Relaxed structures: InGaAl4P6

One point defect at a time was put into InGaAl4P6: Al vacancy (site 2 of 4); In-on-P antisite (site 5 of 6); P vacancy (site 6 of 6). The perfect cell has 36 atoms. Its lattice was held, and the atoms relaxed.

A neutral Al vacancy (site 2 of 4) in InGaAl4P6 (P3m1), 36-atom cell, spin-polarized, relaxed in r2SCAN:
{"group": "P31m", "cell": {"a": 6.787, "c": 19.237}, "sites": [["Al", "2b", "1/3", "2/3", 0.4991], ["Al", "3c", 0, 0.3311, 0.662], ["Al", "3c", 0, 0.3333, 0.1748], ["Al", "3c", 0, 0.6664, 0.8261], ["Ga", "3c", 0, 0.667, 0.3381], ["In", "1a", 0, 0, 0.9986], ["In", "2b", "1/3", "2/3", 0.9985], ["P", "1a", 0, 0, 0.3763], ["P", "1a", 0, 0, 0.8661], ["P", "2b", "1/3", "2/3", 0.3763], ["P", "2b", "1/3", "2/3", 0.8663], ["P", "3c", 0, 0.3335, 0.052], ["P", "3c", 0, 0.3388, 0.5397], ["P", "3c", 0, 0.666, 0.7029], ["P", "3c", 0, 0.6673, 0.214]]}

A neutral In-on-P antisite (site 5 of 6) in InGaAl4P6 (P3m1), 36-atom cell, spin-polarized, relaxed in r2SCAN:
{"group": "P31m", "cell": {"a": 6.787, "c": 19.237}, "sites": [["Al", "1a", 0, 0, 0.839], ["Al", "2b", "1/3", "2/3", 0.8274], ["Al", "3c", 0, 0.3323, 0.4977], ["Al", "3c", 0, 0.6367, 0.6592], ["Al", "3c", 0, 0.6668, 0.1748], ["Ga", "1a", 0, 0, 0.3353], ["Ga", "2b", "1/3", "2/3", 0.3361], ["In", "1a", 0, 0, 0.7009], ["In", "3c", 0, 0.3367, 0.0012], ["P", "1a", 0, 0, 0.213], ["P", "2b", "1/3", "2/3", 0.2133], ["P", "2b", "1/3", "2/3", 0.7042], ["P", "3c", 0, 0.3322, 0.3751], ["P", "3c", 0, 0.3377, 0.869], ["P", "3c", 0, 0.6636, 0.5366], ["P", "3c", 0, 0.6692, 0.0529]]}

A neutral In-on-P antisite (site 5 of 6) in InGaAl4P6 (P3m1), 36-atom cell, spin-polarized, relaxed in PBEsol:
{"group": "P31m", "cell": {"a": 6.774, "c": 19.185}, "sites": [["Al", "1a", 0, 0, 0.8383], ["Al", "2b", "1/3", "2/3", 0.8279], ["Al", "3c", 0, 0.3321, 0.4977], ["Al", "3c", 0, 0.636, 0.6592], ["Al", "3c", 0, 0.6667, 0.1747], ["Ga", "1a", 0, 0, 0.3352], ["Ga", "2b", "1/3", "2/3", 0.3362], ["In", "1a", 0, 0, 0.7008], ["In", "3c", 0, 0.3367, 0.0011], ["P", "1a", 0, 0, 0.2129], ["P", "2b", "1/3", "2/3", 0.2134], ["P", "2b", "1/3", "2/3", 0.7046], ["P", "3c", 0, 0.3321, 0.3749], ["P", "3c", 0, 0.3375, 0.8693], ["P", "3c", 0, 0.6636, 0.5365], ["P", "3c", 0, 0.6693, 0.0527]]}

A neutral P vacancy (site 6 of 6) in InGaAl4P6 (P3m1), 36-atom cell, spin-polarized, relaxed in r2SCAN:
{"group": "P31m", "cell": {"a": 6.787, "c": 19.237}, "sites": [["Al", "1a", 0, 0, 0.5007], ["Al", "2b", "1/3", "2/3", 0.5008], ["Al", "3c", 0, 0.3251, 0.1682], ["Al", "3c", 0, 0.3349, 0.6676], ["Al", "3c", 0, 0.6621, 0.8342], ["Ga", "3c", 0, 0.6652, 0.3343], ["In", "1a", 0, 0, 0.9598], ["In", "2b", "1/3", "2/3", 0.0063], ["P", "1a", 0, 0, 0.3759], ["P", "2b", "1/3", "2/3", 0.3767], ["P", "2b", "1/3", "2/3", 0.8724], ["P", "3c", 0, 0.3043, 0.0445], ["P", "3c", 0, 0.3339, 0.543], ["P", "3c", 0, 0.6619, 0.21], ["P", "3c", 0, 0.671, 0.7098]]}

A neutral P vacancy (site 6 of 6) in InGaAl4P6 (P3m1), 36-atom cell, spin-polarized, relaxed in PBEsol:
{"group": "P31m", "cell": {"a": 6.774, "c": 19.185}, "sites": [["Al", "1a", 0, 0, 0.5008], ["Al", "2b", "1/3", "2/3", 0.5009], ["Al", "3c", 0, 0.3241, 0.1675], ["Al", "3c", 0, 0.3351, 0.6682], ["Al", "3c", 0, 0.6661, 0.8353], ["Ga", "3c", 0, 0.665, 0.3341], ["In", "1a", 0, 0, 0.9567], ["In", "2b", "1/3", "2/3", 0.0067], ["P", "1a", 0, 0, 0.3755], ["P", "2b", "1/3", "2/3", 0.3765], ["P", "2b", "1/3", "2/3", 0.8732], ["P", "3c", 0, 0.3002, 0.0435], ["P", "3c", 0, 0.334, 0.5432], ["P", "3c", 0, 0.6611, 0.2096], ["P", "3c", 0, 0.6713, 0.7106]]}
